Relaxed structures: CdZnSe2

In CdZnSe2, a fraction x of the Cd atoms was replaced by Hg. Every composition used one cell of 8 atoms with 2 of these sites, and the atoms and the lattice relaxed.

CdZnSe2 (I-42d), relaxed in GAM (VASP):
{"group": "I-42d", "cell": {"a": 6.095, "c": 12.049}, "sites": [["Cd", "4a", 0, 0, 0], ["Se", "8d", 0.2227, 0.75, 0.625], ["Zn", "4b", 0, 0, 0.5]]}

CdZnSe2 (I-42d), relaxed in r2SCAN+SOC (our DFT code):
{"group": "I-42d", "cell": {"a": 5.922, "c": 11.668}, "sites": [["Cd", "4a", 0, 0, 0], ["Se", "8d", 0.2222, 0.75, 0.625], ["Zn", "4b", 0, 0, 0.5]]}

CdHgZn2Se4 (I-4), relaxed in GAM (VASP):
{"group": "I-4", "cell": {"a": 6.117, "c": 12.075}, "sites": [["Cd", "2a", 0, 0, 0], ["Hg", "2c", 0, 0.5, 0.25], ["Se", "8g", 0.2202, 0.7475, 0.6239], ["Zn", "2b", 0, 0, 0.5], ["Zn", "2d", 0, 0.5, 0.75]]}

CdHgZn2Se4 (I-4), relaxed in r2SCAN+SOC (our DFT code):
{"group": "I-4", "cell": {"a": 5.927, "c": 11.677}, "sites": [["Cd", "2a", 0, 0, 0], ["Hg", "2c", 0, 0.5, 0.25], ["Se", "8g", 0.2209, 0.7487, 0.6244], ["Zn", "2b", 0, 0, 0.5], ["Zn", "2d", 0, 0.5, 0.75]]}

HgZnSe2 (I-42d), relaxed in GAM (VASP):
{"group": "I-42d", "cell": {"a": 6.14, "c": 12.107}, "sites": [["Hg", "4a", 0, 0, 0], ["Se", "8d", 0.2181, 0.75, 0.625], ["Zn", "4b", 0, 0, 0.5]]}
